Relaxed structures: Pd2Si

In Pd2Si, every Si atom was replaced by Ge or In. Each began in the structure of Pd2Si, and the atoms and the lattice relaxed within its symmetry.

Pd2Si (P63/mmc), unstable to distortion according to a learned potential, relaxed in PBE (SIESTA):
{"group": "P6_3/mmc", "cell": {"a": 4.211, "c": 5.637}, "sites": [["Pd", "2a", 0, 0, 0], ["Pd", "2c", "1/3", "2/3", 0.25], ["Si", "2d", "1/3", "2/3", 0.75]]}

Pd2Ge (P63/mmc), unstable to distortion according to a learned potential, relaxed in LDA (VASP):
{"group": "P6_3/mmc", "cell": {"a": 4.232, "c": 5.532}, "sites": [["Ge", "2d", "1/3", "2/3", 0.75], ["Pd", "2a", 0, 0, 0], ["Pd", "2c", "1/3", "2/3", 0.25]]}

Pd2In (P63/mmc), unstable to distortion according to a learned potential, relaxed in LDA (VASP):
{"group": "P6_3/mmc", "cell": {"a": 4.467, "c": 5.517}, "sites": [["In", "2d", "1/3", "2/3", 0.75], ["Pd", "2a", 0, 0, 0], ["Pd", "2c", "1/3", "2/3", 0.25]]}

Pd2In (P63/mmc), unstable to distortion according to a learned potential, relaxed in PBE (SIESTA):
{"group": "P6_3/mmc", "cell": {"a": 4.599, "c": 5.658}, "sites": [["In", "2d", "1/3", "2/3", 0.75], ["Pd", "2a", 0, 0, 0], ["Pd", "2c", "1/3", "2/3", 0.25]]}

Pd2Ge (P63/mmc), held on the lattice of Pd2Si, relaxed in r2SCAN (VASP):
{"group": "P6_3/mmc", "cell": {"a": 4.163, "c": 5.659}, "sites": [["Ge", "2d", "1/3", "2/3", 0.75], ["Pd", "2a", 0, 0, 0], ["Pd", "2c", "1/3", "2/3", 0.25]]}

Pd2Ge (P63/mmc), held on the lattice of Pd2Si, relaxed in LDA (VASP):
{"group": "P6_3/mmc", "cell": {"a": 4.132, "c": 5.52}, "sites": [["Ge", "2d", "1/3", "2/3", 0.75], ["Pd", "2a", 0, 0, 0], ["Pd", "2c", "1/3", "2/3", 0.25]]}
